Relaxed structures: Sr2HfTiO6

Biaxial strain was applied to Sr2HfTiO6 in the (001) plane. Positive strain is tensile. The atoms and the rest of the lattice relaxed, so that the only stress is the imposed one.

Sr2HfTiO6 (Fm-3m), -2% biaxial strain in the (001) plane, relaxed in PBEsol (Quantum ESPRESSO):
{"group": "I4/mmm", "cell": {"a": 5.54, "c": 8.084}, "sites": [["Hf", "2b", 0, 0, 0.5], ["O", "4e", 0, 0, 0.2446], ["O", "8h", 0.2428, 0.2428, 0], ["Sr", "4d", 0, 0.5, 0.25], ["Ti", "2a", 0, 0, 0]]}

Sr2HfTiO6 (Fm-3m), -1% biaxial strain in the (001) plane, relaxed in PBEsol (Quantum ESPRESSO):
{"group": "I4/mmm", "cell": {"a": 5.596, "c": 8.038}, "sites": [["Hf", "2b", 0, 0, 0.5], ["O", "4e", 0, 0, 0.244], ["O", "8h", 0.2431, 0.2431, 0], ["Sr", "4d", 0, 0.5, 0.25], ["Ti", "2a", 0, 0, 0]]}

Sr2HfTiO6 (Fm-3m), +1% biaxial strain in the (001) plane, relaxed in PBEsol (Quantum ESPRESSO):
{"group": "I4/mmm", "cell": {"a": 5.709, "c": 7.954}, "sites": [["Hf", "2b", 0, 0, 0.5], ["O", "4e", 0, 0, 0.2429], ["O", "8h", 0.2438, 0.2438, 0], ["Sr", "4d", 0, 0.5, 0.25], ["Ti", "2a", 0, 0, 0]]}

Sr2HfTiO6 (Fm-3m), +2% biaxial strain in the (001) plane, relaxed in PBEsol (Quantum ESPRESSO):
{"group": "I4/mmm", "cell": {"a": 5.766, "c": 7.917}, "sites": [["Hf", "2b", 0, 0, 0.5], ["O", "4e", 0, 0, 0.2424], ["O", "8h", 0.2443, 0.2443, 0], ["Sr", "4d", 0, 0.5, 0.25], ["Ti", "2a", 0, 0, 0]]}

Sr2HfTiO6 (Fm-3m), +2% biaxial strain in the (001) plane, other dimensions held, relaxed in PBEsol (Quantum ESPRESSO):
{"group": "I4/mmm", "cell": {"a": 5.766, "c": 7.994}, "sites": [["Hf", "2b", 0, 0, 0.5], ["O", "4e", 0, 0, 0.2428], ["O", "8h", 0.2441, 0.2441, 0], ["Sr", "4d", 0, 0.5, 0.25], ["Ti", "2a", 0, 0, 0]]}
